Relaxed structures: Li2Sb

In Li2Sb, one Li atom in 36 (13-fold site) was replaced by Cu or Cd. All runs used one cell of 54 atoms, in which the atoms and the lattice relaxed.

Li2Sb (P31c), relaxed in r2SCAN (our DFT code):
{"group": "P31c", "cell": {"a": 7.934, "c": 6.551}, "sites": [["Li", "6c", 0, 0.2895, 0.0001], ["Li", "6c", 0.0095, 0.6364, 0.2502], ["Sb", "2a", 0, 0, 0.2497], ["Sb", "2b", "1/3", "2/3", 0.524], ["Sb", "2b", "1/3", "2/3", 0.9753]]}

Li2Sb (P31c), relaxed in PBEsol (our DFT code):
{"group": "P31c", "cell": {"a": 7.873, "c": 6.434}, "sites": [["Li", "6c", 0, 0.7087, 0.9998], ["Li", "6c", 0.0084, 0.3714, 0.7497], ["Sb", "2a", 0, 0, 0.2504], ["Sb", "2b", "1/3", "2/3", 0.0201], ["Sb", "2b", "1/3", "2/3", 0.4809]]}

Li2Sb (P31c), relaxed in SG4 (VASP):
{"group": "P31c", "cell": {"a": 7.876, "c": 6.399}, "sites": [["Li", "6c", 0, 0.7079, 0.9996], ["Li", "6c", 0.008, 0.3709, 0.7498], ["Sb", "2a", 0, 0, 0.2504], ["Sb", "2b", "1/3", "2/3", 0.0185], ["Sb", "2b", "1/3", "2/3", 0.4829]]}

Li2Sb (P31c), relaxed in r2SCAN+D3(BJ) (our DFT code):
{"group": "P31c", "cell": {"a": 7.84, "c": 6.468}, "sites": [["Li", "6c", 0, 0.2902, 0.0001], ["Li", "6c", 0.0098, 0.6366, 0.2502], ["Sb", "2a", 0, 0, 0.2497], ["Sb", "2b", "1/3", "2/3", 0.5219], ["Sb", "2b", "1/3", "2/3", 0.9774]]}

Li2Sb (started in P31c), relaxed in HSE06 (our DFT code):
{"group": "P-62c", "cell": {"a": 7.913, "c": 6.453}, "sites": [["Li", "6g", 0, 0.7066, 0], ["Li", "6h", 0.009, 0.3725, 0.75], ["Sb", "2b", 0, 0, 0.25], ["Sb", "4f", "1/3", "2/3", 0.0205]]}

Li2Sb (P31c), relaxed in vdW-DF (SIESTA):
{"group": "P31c", "cell": {"a": 8.069, "c": 6.718}, "sites": [["Li", "6c", 0, 0.7088, 0.9999], ["Li", "6c", 0.0089, 0.3704, 0.7498], ["Sb", "2a", 0, 0, 0.2504], ["Sb", "2b", "1/3", "2/3", 0.0223], ["Sb", "2b", "1/3", "2/3", 0.4782]]}

Cu substituting for Li (13-fold site) in Li2Sb (P31c), 1 in 36, relaxed in r2SCAN (our DFT code):
54
Lattice="7.9022 0.0076 6.54 -3.9453 6.8479 6.541 -3.9578 -6.8543 6.5401" pbc="T T T"
Sb -0.01 -0.018 1.633
Li -1.464 -2.534 4.936
Sb 0.002 0.005 4.899
Li 2.919 0 4.904
Li -1.46 2.528 4.904
Li 5.598 -0.002 6.544
Li 1.147 1.989 6.524
Li -2.802 4.848 6.544
Li -2.819 -4.882 6.578
Li 1.117 -1.994 6.56
Li -2.286 -0.028 6.56
Sb -0.065 -4.517 6.697
Sb -3.88 -2.314 6.699
Sb 3.934 -2.277 6.688
Sb -3.94 2.269 6.687
Sb 3.96 2.297 6.667
Sb 0.008 4.579 6.669
Cu -1.423 -2.469 8.182
Sb -0.036 -0.061 8.179
Li 2.878 -0.013 8.174
Li -1.452 2.486 8.174
Sb -0.056 -4.516 9.658
Sb -3.885 -2.306 9.655
Sb 3.947 -2.282 9.687
Sb -3.951 2.278 9.69
Sb 3.966 2.29 9.664
Sb -0.001 4.58 9.663
Li -2.813 -4.871 9.766
Li 1.125 -1.988 9.804
Li -2.285 -0.019 9.803
Li 5.604 -0.004 9.804
Li 1.147 1.988 9.807
Li -2.806 4.852 9.805
Li 2.495 -4.293 11.44
Li -1.459 -2.524 11.407
Li -4.968 0.016 11.441
Li 2.962 0.014 11.448
Li -1.469 2.574 11.448
Li 2.482 4.301 11.445
Sb 0.011 0.02 11.46
Li 1.15 -1.978 13.088
Li -2.289 0.008 13.088
Li 1.154 2.001 13.096
Li 2.512 -4.364 14.709
Li -1.443 -2.498 14.711
Li -5.038 -0.004 14.71
Sb 0.001 0.004 14.716
Li 2.896 0.003 14.72
Li -1.449 2.509 14.72
Li 2.509 4.346 14.716
Li 1.146 -1.983 16.334
Li -2.292 0.003 16.334
Li 1.148 1.991 16.355
Sb -0.006 -0.007 17.986

Cu substituting for Li (13-fold site) in Li2Sb (P31c), 1 in 36, relaxed in PBEsol (our DFT code):
54
Lattice="7.805 0.0273 6.4651 -3.879 6.7732 6.4652 -3.9169 -6.7844 6.4539" pbc="T T T"
Sb -0.018 -0.032 1.613
Li -1.433 -2.482 4.847
Sb 0.004 0.007 4.843
Li 2.877 0.02 4.85
Li -1.422 2.501 4.85
Li 1.138 1.972 6.447
Li -2.801 -4.853 6.504
Sb -0.091 -4.457 6.508
Sb -3.815 -2.307 6.507
Sb 3.881 -2.239 6.485
Li 1.097 -1.97 6.486
Li -2.255 -0.035 6.486
Li 5.511 0.017 6.468
Sb -3.879 2.242 6.486
Li -2.741 4.782 6.468
Cu -1.457 -2.52 8.078
Sb -0.03 -0.052 8.08
Li 2.881 0.008 8.078
Li -1.434 2.499 8.078
Li -2.791 -4.834 9.646
Sb -0.07 -4.446 9.609
Sb -3.816 -2.283 9.61
Sb 3.912 2.287 9.645
Sb 0.024 4.531 9.646
Sb 3.908 -2.249 9.685
Li 1.119 -1.958 9.701
Li -2.255 -0.01 9.701
Li 5.527 0.018 9.713
Li 1.141 1.977 9.691
Sb -3.902 2.261 9.684
Li -2.748 4.796 9.713
Li 2.467 -4.244 11.304
Li -1.419 -2.459 11.285
Li -4.909 0.015 11.304
Sb 0.019 0.033 11.319
Li 2.922 0.034 11.307
Li -1.432 2.548 11.307
Li 2.471 4.28 11.312
Sb -0.011 -4.476 12.9
Sb -3.871 -2.247 12.9
Li 1.155 -1.947 12.938
Li -2.264 0.027 12.938
Li 1.153 1.998 12.929
Li 2.456 -4.278 14.536
Li -1.433 -2.483 14.526
Li -4.933 -0.012 14.536
Sb 0.011 0.019 14.538
Li 2.899 0.038 14.54
Li -1.417 2.529 14.54
Li 2.472 4.282 14.542
Li 1.147 -1.961 16.152
Li -2.272 0.013 16.152
Li 1.144 1.982 16.193
Sb -0.003 -0.005 17.77

Cu substituting for Li (13-fold site) in Li2Sb (P31c), 1 in 36, relaxed in SG4 (VASP):
54
Lattice="7.8079 0.0266 6.4371 -3.8789 6.774 6.4347 -3.9164 -6.7857 6.4242" pbc="T T T"
Sb -0.017 -0.031 1.609
Li -1.432 -2.48 4.823
Sb 0.004 0.005 4.821
Li 2.876 0.019 4.827
Li -1.418 2.501 4.826
Li 5.509 0.018 6.442
Li 1.141 1.973 6.422
Sb -3.879 2.243 6.449
Li -2.737 4.778 6.439
Li -2.799 -4.849 6.472
Sb -0.09 -4.457 6.473
Sb -3.817 -2.307 6.469
Sb 3.884 -2.239 6.454
Li 1.102 -1.975 6.456
Li -2.261 -0.034 6.455
Cu -1.452 -2.518 8.037
Sb -0.031 -0.055 8.047
Li 2.878 0.01 8.042
Li -1.431 2.495 8.041
Li -2.785 -4.83 9.606
Sb -0.066 -4.449 9.576
Sb -3.815 -2.284 9.568
Sb 3.913 -2.25 9.636
Li 1.145 1.979 9.646
Sb -3.902 2.261 9.642
Sb 3.913 2.286 9.608
Sb 0.026 4.529 9.601
Li 1.127 -1.966 9.658
Li -2.263 -0.008 9.659
Li 5.524 0.018 9.671
Li -2.744 4.791 9.67
Li -1.416 -2.456 11.234
Li 2.47 -4.249 11.252
Li -4.91 0.012 11.252
Sb 0.02 0.031 11.264
Li 2.92 0.029 11.256
Li -1.431 2.542 11.255
Li 2.475 4.284 11.26
Sb -0.011 -4.479 12.841
Sb -3.868 -2.251 12.841
Li 1.163 -1.953 12.879
Li -2.269 0.031 12.88
Li 1.158 2.001 12.869
Li 2.46 -4.279 14.471
Li -1.428 -2.48 14.461
Li -4.932 -0.01 14.469
Sb 0.013 0.018 14.475
Li 2.901 0.035 14.473
Li -1.418 2.525 14.473
Li 2.479 4.284 14.472
Li 1.159 -1.967 16.081
Li -2.277 0.016 16.083
Li 1.15 1.985 16.12
Sb 0.001 -0.007 17.688

Cu substituting for Li (13-fold site) in Li2Sb (P31c), 1 in 36, relaxed in r2SCAN+D3(BJ) (our DFT code):
54
Lattice="7.8097 0.0089 6.4559 -3.8955 6.7667 6.4539 -3.9106 -6.775 6.4534" pbc="T T T"
Sb -0.009 -0.018 1.61
Sb 0.004 0.005 4.832
Li 2.886 0.001 4.841
Li -1.44 2.5 4.839
Li -1.446 -2.505 4.862
Li 1.137 1.967 6.438
Li -2.761 4.786 6.45
Li -2.784 -4.822 6.482
Li 1.108 -1.973 6.468
Li -2.262 -0.029 6.466
Li 5.528 0.001 6.452
Sb -0.06 -4.472 6.594
Sb -3.845 -2.288 6.586
Sb 3.888 -2.247 6.583
Sb -3.888 2.243 6.58
Sb 3.913 2.274 6.568
Sb 0.015 4.525 6.563
Cu -1.417 -2.45 8.083
Sb -0.031 -0.054 8.074
Li 2.846 -0.01 8.068
Li -1.429 2.459 8.068
Sb -3.844 -2.278 9.547
Li -2.776 -4.811 9.641
Sb -0.047 -4.471 9.551
Sb 3.905 -2.254 9.576
Sb -3.902 2.253 9.577
Sb 3.922 2.264 9.553
Sb 0.002 4.526 9.556
Li 1.119 -1.967 9.683
Li -2.261 -0.016 9.682
Li 5.535 -0.001 9.68
Li 1.138 1.968 9.681
Li -2.766 4.791 9.68
Li 2.464 -4.244 11.286
Li -1.44 -2.496 11.268
Li -4.903 0.01 11.285
Sb 0.013 0.02 11.311
Li 2.93 0.012 11.302
Li -1.452 2.543 11.303
Li 2.456 4.251 11.295
Li 1.141 -1.957 12.911
Li -2.263 0.01 12.912
Li 1.147 1.982 12.919
Li 2.485 -4.311 14.515
Li -1.425 -2.469 14.519
Li -4.972 -0.008 14.515
Sb 0.005 0.004 14.524
Li 2.864 0.001 14.526
Li -1.428 2.479 14.526
Li 2.483 4.295 14.521
Li 1.141 -1.964 16.121
Li -2.266 0.002 16.123
Li 1.141 1.971 16.145
Sb -0.001 -0.008 17.747

Cu substituting for Li (13-fold site) in Li2Sb (P31c), 1 in 36, relaxed in HSE06 (our DFT code):
54
Lattice="7.8842 0.0096 6.4649 -3.9318 6.8309 6.4625 -3.9457 -6.8359 6.4592" pbc="T T T"
Sb -0.011 -0.021 1.611
Sb 0.001 0 4.836
Li -1.45 2.525 4.849
Li -1.452 -2.516 4.865
Li 2.913 0.005 4.851
Li 1.155 1.999 6.434
Li -2.803 -4.854 6.491
Li 1.13 -2.005 6.479
Li -2.301 -0.026 6.477
Li 5.564 -0.004 6.458
Li -2.783 4.814 6.456
Sb -0.064 -4.504 6.592
Sb -3.87 -2.307 6.582
Sb 3.932 -2.279 6.585
Sb -3.938 2.264 6.581
Sb 3.942 2.294 6.563
Sb 0.019 4.56 6.56
Cu -1.415 -2.456 8.098
Sb -0.023 -0.041 8.079
Li 2.874 -0.003 8.075
Li -1.438 2.487 8.075
Sb -0.06 -4.506 9.567
Sb -3.866 -2.307 9.561
Sb 3.94 -2.281 9.592
Sb -3.943 2.27 9.596
Sb 3.949 2.292 9.567
Sb 0.014 4.564 9.569
Li -2.799 -4.853 9.656
Li 1.132 -2 9.694
Li -2.296 -0.021 9.693
Li 5.567 0 9.692
Li 1.159 2.004 9.701
Li -2.78 4.819 9.692
Li 2.499 -4.283 11.315
Li -1.443 -2.504 11.294
Li -4.954 0.02 11.314
Sb 0.012 0.019 11.321
Li 2.946 0.022 11.3
Li -1.452 2.561 11.301
Li 2.485 4.299 11.31
Li 1.161 -1.993 12.929
Li -2.304 0.008 12.93
Li 1.166 2.015 12.931
Li 2.514 -4.346 14.539
Li -1.432 -2.483 14.545
Li -5.016 -0.001 14.539
Sb 0.007 0.007 14.54
Li 2.891 0.017 14.541
Li -1.426 2.508 14.541
Li 2.509 4.337 14.536
Li 1.162 -1.998 16.144
Li -2.305 0.002 16.146
Li 1.162 2.006 16.17
Sb 0.002 -0.006 17.768

Cd substituting for Li (13-fold site) in Li2Sb (P31c), 1 in 36, relaxed in r2SCAN (our DFT code):
54
Lattice="7.9053 0.0022 6.6044 -3.9508 6.8472 6.6044 -3.9533 -6.8472 6.6029" pbc="T T T"
Sb 0.005 0.008 1.639
Li -1.462 -2.533 4.891
Sb -0.002 -0.004 4.939
Li 2.927 -0.013 4.97
Li -1.475 2.528 4.97
Li -2.813 -4.871 6.58
Li 1.16 -1.982 6.576
Li -2.297 0.013 6.576
Li 5.627 -0.002 6.599
Li 1.147 1.986 6.567
Sb 3.949 2.276 6.621
Sb -0.003 4.558 6.62
Li -2.815 4.872 6.599
Cd -1.465 -2.539 8.248
Sb 0.003 0.005 8.265
Li 2.962 -0.012 8.261
Li -1.492 2.559 8.261
Li -2.814 -4.874 9.909
Sb 3.96 -2.277 9.88
Li 5.622 0.002 9.89
Sb -3.952 2.291 9.879
Sb 3.95 2.284 9.905
Sb 0.003 4.563 9.906
Li -2.809 4.87 9.89
Sb -0.002 -4.578 9.972
Sb -3.964 -2.291 9.972
Li 1.164 -1.986 9.954
Li -2.302 0.015 9.954
Li 1.15 1.992 9.979
Li 2.5 -4.311 11.544
Li -4.983 0.01 11.544
Li 2.947 0.022 11.55
Li -1.455 2.563 11.55
Li -1.462 -2.532 11.599
Sb -0.001 -0.001 11.58
Li 2.488 4.309 11.576
Sb 3.946 -2.281 13.14
Sb -3.949 2.277 13.139
Li 1.131 -1.986 13.238
Li -2.286 -0.013 13.238
Li 1.145 1.982 13.227
Sb 3.952 2.294 13.195
Sb 0.01 4.569 13.195
Li 2.492 -4.299 14.858
Li -1.477 -2.559 14.869
Li -4.969 0.009 14.858
Sb 0 0 14.856
Li 2.943 0.001 14.852
Li -1.472 2.549 14.852
Li 2.489 4.311 14.856
Li 1.119 -1.981 16.504
Li -2.275 -0.021 16.504
Li 1.144 1.982 16.495
Sb 0.003 0.004 18.148

Cd substituting for Li (13-fold site) in Li2Sb (P31c), 1 in 36, relaxed in PBEsol (our DFT code):
54
Lattice="7.8473 0.0014 6.5092 -3.9225 6.7967 6.5092 -3.9237 -6.7962 6.5079" pbc="T T T"
Sb 0.002 0.004 1.616
Li -1.447 -2.505 4.835
Sb -0.001 -0.002 4.868
Li 2.893 -0.014 4.897
Li -1.457 2.499 4.897
Li -2.784 -4.822 6.497
Li 1.152 -1.977 6.49
Li -2.288 0.01 6.49
Li 5.571 -0.004 6.503
Li 1.148 1.988 6.464
Sb 3.922 2.26 6.521
Sb -0.005 4.527 6.523
Li -2.789 4.823 6.503
Cd -1.445 -2.503 8.132
Sb 0.011 0.019 8.147
Li 2.928 -0.01 8.141
Li -1.473 2.531 8.141
Sb 3.93 -2.262 9.737
Sb -3.924 2.273 9.739
Li -2.786 -4.826 9.755
Sb -0.001 -4.548 9.82
Sb -3.939 -2.275 9.818
Li 1.156 -1.982 9.805
Li -2.294 0.01 9.806
Li 5.569 0 9.752
Li 1.151 1.993 9.84
Sb 3.925 2.266 9.764
Sb 0 4.532 9.762
Li -2.784 4.823 9.752
Li 2.487 -4.288 11.378
Li -1.446 -2.504 11.418
Li -4.957 0.009 11.378
Sb 0 0 11.412
Li 2.913 0.018 11.382
Li -1.44 2.532 11.382
Li 2.475 4.288 11.407
Sb 3.914 -2.264 12.957
Li 1.126 -1.981 13.047
Li -2.278 -0.015 13.047
Li 1.141 1.977 13.04
Sb -3.917 2.258 12.955
Sb 3.922 2.273 13.004
Sb 0.007 4.533 13.006
Li 2.477 -4.28 14.643
Li -4.945 0.005 14.643
Sb -0.001 -0.001 14.644
Li 2.908 0.001 14.638
Li -1.453 2.519 14.638
Li 2.475 4.287 14.642
Li -1.461 -2.531 14.652
Li 1.116 -1.975 16.265
Li -2.268 -0.021 16.264
Li 1.141 1.976 16.262
Sb 0.003 0.005 17.89

Cd substituting for Li (13-fold site) in Li2Sb (P31c), 1 in 36, relaxed in SG4 (VASP):
54
Lattice="7.8499 0.0011 6.4811 -3.924 6.7987 6.4811 -3.925 -6.7982 6.48" pbc="T T T"
Sb 0.003 0.005 1.608
Li -1.446 -2.505 4.814
Sb -0.002 -0.003 4.848
Li 2.89 -0.013 4.876
Li -1.456 2.496 4.876
Li 1.15 1.992 6.44
Li -2.782 -4.818 6.464
Li 1.156 -1.982 6.463
Li -2.294 0.01 6.463
Li 5.569 -0.004 6.474
Sb 3.925 2.259 6.497
Sb -0.006 4.528 6.495
Li -2.787 4.821 6.474
Cd -1.444 -2.502 8.098
Sb 0.012 0.021 8.113
Li 2.924 -0.01 8.105
Li -1.471 2.527 8.105
Li -2.784 -4.823 9.716
Sb 3.932 -2.263 9.694
Li 5.565 0 9.708
Sb -3.925 2.273 9.692
Sb 3.926 2.267 9.72
Sb 0 4.534 9.721
Li -2.782 4.82 9.708
Sb 0 -4.551 9.778
Sb -3.941 -2.275 9.778
Li 1.159 -1.987 9.764
Li -2.3 0.01 9.764
Li 1.153 1.997 9.8
Li 2.488 -4.292 11.33
Li -4.961 0.009 11.329
Li 2.91 0.018 11.333
Li -1.44 2.529 11.333
Li -1.446 -2.504 11.37
Sb -0.001 -0.001 11.364
Li 2.478 4.292 11.356
Sb 3.914 -2.264 12.898
Sb -3.918 2.258 12.898
Sb 3.922 2.274 12.948
Sb 0.008 4.534 12.947
Li 1.13 -1.987 12.993
Li -2.286 -0.014 12.992
Li 1.143 1.98 12.985
Li 2.481 -4.283 14.58
Li -1.46 -2.529 14.588
Li -4.95 0.008 14.579
Sb -0.001 -0.002 14.582
Li 2.907 -0.001 14.575
Li -1.455 2.517 14.575
Li 2.478 4.291 14.579
Li 1.121 -1.981 16.195
Li -2.276 -0.02 16.195
Li 1.144 1.981 16.189
Sb 0.003 0.005 17.813

Cd substituting for Li (13-fold site) in Li2Sb (P31c), 1 in 36, relaxed in r2SCAN+D3(BJ) (our DFT code):
54
Lattice="7.8157 -0.0016 6.5318 -3.909 6.7674 6.5314 -3.9081 -6.7692 6.5337" pbc="T T T"
Sb 0.006 0.009 1.62
Li -1.447 -2.506 4.835
Sb -0.003 -0.006 4.884
Li 2.89 -0.016 4.917
Li -1.459 2.495 4.917
Li -2.776 -4.808 6.507
Li 1.148 -1.964 6.504
Li -2.275 0.012 6.504
Li 5.561 -0.005 6.526
Li 1.135 1.965 6.497
Sb -0.007 4.503 6.548
Li -2.784 4.813 6.525
Sb 3.903 2.245 6.551
Cd -1.447 -2.51 8.153
Sb 0.008 0.012 8.176
Li 2.923 -0.015 8.174
Li -1.474 2.523 8.173
Li -2.779 -4.814 9.803
Sb 3.912 -2.252 9.772
Li 1.152 -1.97 9.847
Li -2.282 0.011 9.846
Li 5.555 -0.001 9.779
Sb -3.906 2.262 9.77
Sb 3.903 2.255 9.796
Sb 0.001 4.508 9.796
Li -2.778 4.809 9.779
Sb 0.002 -4.537 9.867
Sb -3.929 -2.267 9.865
Li 1.137 1.969 9.875
Li 2.471 -4.266 11.418
Li -4.93 0.006 11.416
Li 2.908 0.015 11.425
Li -1.441 2.526 11.425
Li -1.447 -2.508 11.47
Sb -0.003 -0.006 11.456
Li 2.459 4.259 11.453
Sb 3.89 -2.257 12.999
Sb -3.899 2.24 12.997
Li 1.119 -1.971 13.098
Li -2.266 -0.017 13.097
Li 1.132 1.96 13.086
Sb 3.907 2.263 13.05
Sb 0.007 4.515 13.05
Li 2.464 -4.255 14.697
Li -1.461 -2.53 14.71
Li -4.916 0.007 14.696
Sb -0.002 -0.003 14.698
Li 2.906 -0.007 14.69
Li -1.459 2.512 14.69
Li 2.459 4.259 14.696
Li 1.107 -1.965 16.326
Li -2.254 -0.024 16.327
Li 1.133 1.961 16.314
Sb 0.002 0.002 17.952

Cd substituting for Li (13-fold site) in Li2Sb (P31c), 1 in 36, relaxed in vdW-DF (SIESTA):
54
Lattice="8.0447 -0.0017 6.7903 -4.0237 6.9662 6.7901 -4.0217 -6.9662 6.7913" pbc="T T T"
Sb 0.003 0.006 1.691
Li -1.482 -2.567 5.034
Sb -0.002 -0.003 5.081
Li 2.961 -0.023 5.111
Li -1.5 2.554 5.11
Li 1.182 2.048 6.716
Li -2.854 -4.944 6.786
Li 1.177 -2.024 6.769
Li -2.341 0.008 6.768
Li 5.713 -0.006 6.79
Sb 4.021 2.315 6.8
Sb -0.006 4.64 6.8
Li -2.861 4.944 6.79
Cd -1.479 -2.562 8.479
Sb 0.026 0.045 8.496
Li 3.002 -0.008 8.491
Li -1.508 2.596 8.491
Li -2.856 -4.947 10.181
Sb 4.027 -2.322 10.158
Li 1.185 -2.028 10.227
Li -2.349 0.013 10.226
Li 5.708 -0.003 10.177
Sb -4.025 2.327 10.159
Sb 4.025 2.32 10.185
Sb -0.003 4.645 10.185
Li -2.857 4.942 10.177
Sb 0.006 -4.674 10.254
Sb -4.05 -2.331 10.253
Li 1.186 2.054 10.284
Li 2.553 -4.409 11.871
Li -1.479 -2.562 11.913
Li -5.094 0.005 11.871
Sb 0.001 0.001 11.894
Li 2.978 0.018 11.875
Li -1.472 2.588 11.874
Li 2.538 4.396 11.914
Sb 3.999 -2.323 13.505
Sb -4.011 2.302 13.504
Li 1.142 -2.028 13.61
Li -2.327 -0.026 13.61
Li 1.167 2.021 13.607
Sb 4.02 2.323 13.571
Sb 0.002 4.642 13.571
Li 2.536 -4.392 15.279
Li -1.499 -2.598 15.286
Li -5.071 0 15.279
Sb -0.003 -0.005 15.274
Li 2.972 -0.008 15.275
Li -1.492 2.569 15.275
Li 2.537 4.395 15.277
Li 1.128 -2.024 16.97
Li -2.317 -0.036 16.97
Li 1.166 2.019 16.967
Sb 0.001 0 18.669
